Relaxed structures: TaRe2

Films of TaRe2 with (110) faces were cut to different thicknesses. Each has the bulk's composition, and bare surfaces. The in-plane lattice was held at the bulk's, and all atoms relaxed.

The (110) surface of TaRe2 (I4/mmm), 4.5 Å film, relaxed in PBEsol (VASP):
6
Lattice="4.4549 0 0 -2.2275 4.6978 0 0 0 15.2257" pbc="T T F"
Ta 0 0 6.49
Re 2.227 1.6 6.627
Re 0 3.097 6.627
Re 0 1.6 8.598
Re 2.227 3.097 8.598
Ta 2.227 0 8.736

The (110) surface of TaRe2 (I4/mmm), 6.7 Å film, relaxed in PBEsol (VASP):
9
Lattice="4.4549 0 0 -2.2275 4.6978 0 0 0 17.4515" pbc="T T F"
Ta 0 0 6.43
Re 2.227 1.62 6.646
Re 0 3.078 6.646
Ta 2.227 0 8.726
Re 0 1.543 8.726
Re 2.227 3.154 8.726
Re 2.227 1.62 10.805
Re 0 3.078 10.805
Ta 0 0 11.022

The (110) surface of TaRe2 (I4/mmm), 8.9 Å film, relaxed in PBEsol (VASP):
12
Lattice="4.4549 0 0 -2.2275 4.6978 0 0 0 19.6772" pbc="T T F"
Ta 0 0 6.39
Re 2.227 1.63 6.651
Re 0 3.068 6.651
Ta 2.227 0 8.688
Re 0 1.547 8.739
Re 2.227 3.151 8.739
Re 2.227 1.547 10.939
Re 0 3.151 10.939
Ta 0 0 10.989
Re 0 1.63 13.027
Re 2.227 3.068 13.027
Ta 2.227 0 13.288

The (110) surface of TaRe2 (I4/mmm), 11.1 Å film, relaxed in PBEsol (VASP):
15
Lattice="4.4549 0 0 -2.2275 4.6978 0 0 0 21.903" pbc="T T F"
Ta 0 0 6.405
Re 2.227 1.624 6.652
Re 0 3.074 6.652
Ta 2.227 0 8.695
Re 0 1.541 8.731
Re 2.227 3.157 8.731
Ta 0 0 10.951
Re 2.227 1.562 10.951
Re 0 3.136 10.951
Ta 2.227 0 13.208
Re 0 1.541 13.172
Re 2.227 3.157 13.172
Re 2.227 1.624 15.251
Re 0 3.074 15.251
Ta 0 0 15.498
